Relaxed structures: Pd5Sn7

In Pd5Sn7, one Sn atom in 21 (site 2 of 3) was replaced by As or In. All runs used one cell of 36 atoms, in which the atoms and the lattice relaxed.

Pd5Sn7 (I4mm), relaxed in HSE06:
{"group": "I4mm", "cell": {"a": 8.708, "c": 6.63}, "sites": [["Pd", "2a", 0, 0, 0.9943], ["Pd", "8d", 0, 0.2436, 0.3416], ["Sn", "2a", 0, 0, 0.6077], ["Sn", "4b", 0, 0.5, 0.1015], ["Sn", "8c", 0.2154, 0.2154, 0.0135]]}

Pd5Sn7 (I4mm), relaxed in HSEsol:
{"group": "I4mm", "cell": {"a": 8.62, "c": 6.555}, "sites": [["Pd", "2a", 0, 0, 0.0035], ["Pd", "8d", 0, 0.2432, 0.6587], ["Sn", "2a", 0, 0, 0.3914], ["Sn", "4b", 0, 0.5, 0.3992], ["Sn", "8c", 0.2155, 0.2155, 0.9866]]}

As substituting for Sn (site 2 of 3) in Pd5Sn7 (I4mm), 1 in 21, relaxed in r2SCAN:
36
Lattice="8.7074 0 0 0 8.7246 0 4.3537 -4.3623 9.9352" pbc="T T T"
Pd 8.707 0 0.028
Pd 4.354 2.198 1.005
Pd 4.354 6.527 1.005
Pd 2.239 4.362 1.052
Pd 6.468 4.362 1.052
Sn 4.354 0 2.643
Sn 8.707 0 2.598
Sn 8.707 4.362 2.66
Sn 2.481 2.479 3.2
Sn 6.227 2.479 3.2
Sn 2.481 6.246 3.2
Sn 6.227 6.246 3.2
Pd 4.354 4.362 3.378
Pd 2.124 0 4.356
Pd 6.584 0 4.356
Pd 8.707 2.128 4.359
Pd 8.707 6.597 4.359
Sn 4.354 0 5.968
Sn 4.354 4.362 5.955
Sn 8.707 4.362 5.979
Sn 6.834 -1.881 6.528
Sn 10.581 -1.881 6.528
Sn 6.834 1.881 6.528
Sn 10.581 1.881 6.528
Pd 8.707 0 6.649
Pd 4.354 -2.229 7.68
Pd 4.354 2.229 7.68
Pd 6.519 4.362 7.693
Pd 10.896 4.362 7.693
Sn 8.707 0 9.218
Sn 4.354 0 9.298
As 8.707 4.362 9.306
Sn 6.246 -2.494 9.834
Sn 11.168 -2.494 9.834
Sn 6.246 2.494 9.834
Sn 11.168 2.494 9.834

As substituting for Sn (site 2 of 3) in Pd5Sn7 (I4mm), 1 in 21, relaxed in PBEsol:
36
Lattice="8.6686 0 0 0 8.678 0 4.3343 -4.339 9.8166" pbc="T T T"
Pd 4.334 2.21 1.004
Pd 2.25 4.339 1.043
Pd 6.419 4.339 1.043
Pd 4.334 6.468 1.004
Sn 8.669 0 2.533
Sn 4.334 0 2.595
Sn 8.669 4.339 2.62
Sn 2.467 2.466 3.186
Sn 6.202 2.466 3.186
Sn 2.467 6.212 3.186
Sn 6.202 6.212 3.186
Pd 4.334 4.339 3.264
Pd 2.095 0 4.306
Pd 6.573 0 4.306
Pd 8.669 2.098 4.319
Pd 8.669 6.58 4.319
Sn 4.334 4.339 5.846
Sn 4.334 0 5.884
Sn 8.669 4.339 5.911
Sn 6.799 -1.871 6.469
Sn 10.538 -1.871 6.469
Pd 8.669 0 6.503
Sn 6.799 1.871 6.469
Sn 10.538 1.871 6.469
Pd 4.334 -2.241 7.596
Pd 4.334 2.241 7.596
Pd 6.478 4.339 7.616
Pd 10.86 4.339 7.616
Sn 8.669 0 9.074
Sn 4.334 0 9.177
As 8.669 4.339 9.19
Sn 6.221 -2.482 9.739
Sn 11.116 -2.482 9.739
Sn 6.221 2.482 9.739
Sn 11.116 2.482 9.739
Pd 4.334 4.339 9.777

As substituting for Sn (site 2 of 3) in Pd5Sn7 (I4mm), 1 in 21, relaxed in HSE06:
36
Lattice="8.6891 0 0 0 8.7065 0 4.3446 -4.3533 9.9048" pbc="T T T"
Pd 8.689 0 0.019
Pd 4.345 2.204 1.004
Pd 2.236 4.353 1.048
Pd 6.453 4.353 1.048
Pd 4.345 6.503 1.004
Sn 4.345 0 2.61
Sn 8.689 0 2.583
Sn 8.689 4.353 2.637
Sn 2.476 2.477 3.203
Sn 6.213 2.477 3.203
Sn 2.476 6.229 3.203
Sn 6.213 6.229 3.203
Pd 4.345 4.353 3.358
Pd 2.117 0 4.337
Pd 6.572 0 4.337
Pd 8.689 2.122 4.349
Pd 8.689 6.585 4.349
Sn 4.345 0 5.929
Sn 4.345 4.353 5.928
Sn 8.689 4.353 5.954
Sn 6.821 -1.873 6.521
Sn 10.557 -1.873 6.521
Sn 6.821 1.873 6.521
Sn 10.557 1.873 6.521
Pd 8.689 0 6.617
Pd 4.345 -2.228 7.655
Pd 4.345 2.228 7.655
Pd 6.503 4.353 7.671
Pd 10.875 4.353 7.671
Sn 8.689 0 9.18
Sn 4.345 0 9.252
As 8.689 4.353 9.265
Sn 6.232 -2.493 9.817
Sn 11.147 -2.493 9.817
Sn 6.232 2.493 9.817
Sn 11.147 2.493 9.817

As substituting for Sn (site 2 of 3) in Pd5Sn7 (I4mm), 1 in 21, relaxed in HSEsol:
36
Lattice="8.6007 0 0 0 8.62 0 4.3003 -4.31 9.7986" pbc="T T T"
Pd 8.601 0 0.008
Pd 4.3 2.188 0.998
Pd 2.215 4.31 1.04
Pd 6.385 4.31 1.04
Pd 4.3 6.432 0.998
Sn 8.601 0 2.55
Sn 4.3 0 2.584
Sn 8.601 4.31 2.616
Sn 2.45 2.451 3.169
Sn 6.151 2.451 3.169
Sn 2.45 6.169 3.169
Sn 6.151 6.169 3.169
Pd 4.3 4.31 3.31
Pd 2.092 0 4.291
Pd 6.509 0 4.291
Pd 8.601 2.097 4.306
Pd 8.601 6.523 4.306
Sn 4.3 0 5.867
Sn 4.3 4.31 5.858
Sn 8.601 4.31 5.895
Sn 6.75 -1.855 6.452
Sn 10.451 -1.855 6.452
Pd 8.601 0 6.536
Sn 6.75 1.855 6.452
Sn 10.451 1.855 6.452
Pd 4.3 -2.208 7.574
Pd 4.3 2.208 7.574
Pd 6.431 4.31 7.592
Pd 10.77 4.31 7.592
Sn 8.601 0 9.077
Sn 4.3 0 9.156
As 8.601 4.31 9.164
Sn 6.169 -2.466 9.711
Sn 11.033 -2.466 9.711
Sn 6.169 2.466 9.711
Sn 11.033 2.466 9.711

In substituting for Sn (site 2 of 3) in Pd5Sn7 (I4mm), 1 in 21, relaxed in r2SCAN:
36
Lattice="8.7238 0 0 0 8.713 0 4.3619 -4.3565 9.9569" pbc="T T T"
Pd 8.724 0 0.041
Pd 2.222 4.356 1.05
Pd 6.502 4.356 1.05
Pd 4.362 2.252 1.064
Pd 4.362 6.461 1.064
Sn 4.362 0 2.625
Sn 8.724 0 2.61
Sn 8.724 4.356 2.675
Sn 2.479 2.478 3.22
Sn 6.245 2.478 3.22
Sn 2.479 6.234 3.22
Sn 6.245 6.234 3.22
Pd 4.362 4.356 3.356
Pd 2.138 0 4.36
Pd 6.586 0 4.36
Pd 8.724 2.132 4.385
Pd 8.724 6.581 4.385
Sn 4.362 4.356 5.922
Sn 4.362 0 5.974
Sn 8.724 4.356 6.017
Sn 6.836 -1.878 6.536
Sn 10.612 -1.878 6.536
Sn 6.836 1.878 6.536
Sn 10.612 1.878 6.536
Pd 8.724 0 6.678
Pd 4.362 -2.219 7.701
Pd 4.362 2.219 7.701
Pd 6.472 4.356 7.687
Pd 10.976 4.356 7.687
Sn 8.724 0 9.247
Sn 4.362 0 9.315
In 8.724 4.356 9.284
Sn 6.268 -2.492 9.846
Sn 11.179 -2.492 9.846
Sn 6.268 2.492 9.846
Sn 11.179 2.492 9.846

In substituting for Sn (site 2 of 3) in Pd5Sn7 (I4mm), 1 in 21, relaxed in PBEsol:
36
Lattice="8.6794 0 0 0 8.6651 0 4.3397 -4.3326 9.8509" pbc="T T T"
Pd 2.231 4.333 1.046
Pd 6.448 4.333 1.046
Pd 4.34 2.259 1.061
Pd 4.34 6.406 1.061
Sn 4.34 0 2.59
Sn 8.679 0 2.552
Sn 8.679 4.333 2.635
Sn 2.465 2.464 3.204
Sn 6.214 2.464 3.204
Sn 2.465 6.201 3.204
Sn 6.214 6.201 3.204
Pd 4.34 4.333 3.264
Pd 2.106 0 4.324
Pd 6.574 0 4.324
Pd 8.679 2.1 4.344
Pd 8.679 6.565 4.344
Sn 4.34 4.333 5.83
Sn 4.34 0 5.902
Sn 8.679 4.333 5.942
Sn 6.8 -1.868 6.486
Sn 10.558 -1.868 6.486
Pd 8.679 0 6.548
Sn 6.8 1.868 6.486
Sn 10.558 1.868 6.486
Pd 4.34 -2.228 7.627
Pd 4.34 2.228 7.627
Pd 6.421 4.333 7.611
Pd 10.937 4.333 7.611
Sn 8.679 0 9.118
Sn 4.34 0 9.206
In 8.679 4.333 9.176
Sn 6.238 -2.479 9.76
Sn 11.12 -2.479 9.76
Sn 6.238 2.479 9.76
Sn 11.12 2.479 9.76
Pd 4.34 4.333 9.834

In substituting for Sn (site 2 of 3) in Pd5Sn7 (I4mm), 1 in 21, relaxed in HSE06:
36
Lattice="8.7089 0 0 0 8.6959 0 4.3544 -4.3479 9.9261" pbc="T T T"
Pd 8.709 0 0.032
Pd 2.221 4.348 1.046
Pd 6.488 4.348 1.046
Pd 4.354 2.252 1.06
Pd 4.354 6.444 1.06
Sn 4.354 0 2.603
Sn 8.709 0 2.594
Sn 8.709 4.348 2.653
Sn 2.477 2.476 3.222
Sn 6.231 2.476 3.222
Sn 2.477 6.22 3.222
Sn 6.231 6.22 3.222
Pd 4.354 4.348 3.333
Pd 2.129 0 4.348
Pd 6.58 0 4.348
Pd 8.709 2.123 4.372
Pd 8.709 6.573 4.372
Sn 4.354 0 5.939
Sn 4.354 4.348 5.893
Sn 8.709 4.348 5.981
Sn 6.827 -1.871 6.529
Sn 10.591 -1.871 6.529
Sn 6.827 1.871 6.529
Sn 10.591 1.871 6.529
Pd 8.709 0 6.647
Pd 4.354 -2.218 7.676
Pd 4.354 2.218 7.676
Pd 6.455 4.348 7.662
Pd 10.963 4.348 7.662
Sn 8.709 0 9.211
In 8.709 4.348 9.237
Sn 4.354 0 9.27
Sn 6.254 -2.49 9.829
Sn 11.164 -2.49 9.829
Sn 6.254 2.49 9.829
Sn 11.164 2.49 9.829

In substituting for Sn (site 2 of 3) in Pd5Sn7 (I4mm), 1 in 21, relaxed in HSEsol:
36
Lattice="8.6216 0 0 0 8.6105 0 4.3108 -4.3053 9.8149" pbc="T T T"
Pd 8.622 0 0.016
Pd 2.203 4.305 1.036
Pd 6.418 4.305 1.036
Pd 4.311 2.234 1.052
Pd 4.311 6.376 1.052
Sn 4.311 0 2.578
Sn 8.622 0 2.558
Sn 8.622 4.305 2.628
Sn 2.451 2.45 3.184
Sn 6.17 2.45 3.184
Sn 2.451 6.16 3.184
Sn 6.17 6.16 3.184
Pd 4.311 4.305 3.282
Pd 2.103 0 4.303
Pd 6.519 0 4.303
Pd 8.622 2.098 4.326
Pd 8.622 6.512 4.326
Sn 4.311 4.305 5.822
Sn 4.311 0 5.878
Sn 8.622 4.305 5.921
Sn 6.758 -1.854 6.456
Sn 10.485 -1.854 6.456
Sn 6.758 1.854 6.456
Sn 10.485 1.854 6.456
Pd 8.622 0 6.558
Pd 4.311 -2.201 7.593
Pd 4.311 2.201 7.593
Pd 6.387 4.305 7.58
Pd 10.857 4.305 7.58
Sn 8.622 0 9.102
In 8.622 4.305 9.141
Sn 4.311 0 9.17
Sn 6.193 -2.465 9.719
Sn 11.05 -2.465 9.719
Sn 6.193 2.465 9.719
Sn 11.05 2.465 9.719
